Relaxed structures: Pb2SnSe3

In Pb2SnSe3, every Sn atom was replaced by Mg or Cd. Each began in the structure of Pb2SnSe3, and the atoms and the lattice relaxed within its symmetry.

Pb2SnSe3 (P-3m1), relaxed in PBEsol (VASP):
{"group": "P-3m1", "cell": {"a": 4.281, "c": 10.487}, "sites": [["Pb", "2d", "1/3", "2/3", 0.8304], ["Se", "1a", 0, 0, 0], ["Se", "2d", "1/3", "2/3", 0.3402], ["Sn", "1b", 0, 0, 0.5]]}

Pb2SnSe3 (P-3m1), relaxed in LDA (GPAW):
{"group": "P-3m1", "cell": {"a": 4.233, "c": 10.362}, "sites": [["Pb", "2d", "1/3", "2/3", 0.8305], ["Se", "1a", 0, 0, 0], ["Se", "2d", "1/3", "2/3", 0.3401], ["Sn", "1b", 0, 0, 0.5]]}

Pb2MgSe3 (P-3m1), relaxed in LDA (GPAW):
{"group": "P-3m1", "cell": {"a": 4.112, "c": 10.198}, "sites": [["Mg", "1b", 0, 0, 0.5], ["Pb", "2d", "1/3", "2/3", 0.8227], ["Se", "1a", 0, 0, 0], ["Se", "2d", "1/3", "2/3", 0.3608]]}

Pb2CdSe3 (P-3m1), relaxed in PBEsol (VASP):
{"group": "P-3m1", "cell": {"a": 4.211, "c": 10.268}, "sites": [["Cd", "1b", 0, 0, 0.5], ["Pb", "2d", "1/3", "2/3", 0.8244], ["Se", "1a", 0, 0, 0], ["Se", "2d", "1/3", "2/3", 0.3548]]}

Pb2CdSe3 (P-3m1), relaxed in LDA (GPAW):
{"group": "P-3m1", "cell": {"a": 4.16, "c": 10.142}, "sites": [["Cd", "1b", 0, 0, 0.5], ["Pb", "2d", "1/3", "2/3", 0.8241], ["Se", "1a", 0, 0, 0], ["Se", "2d", "1/3", "2/3", 0.3557]]}
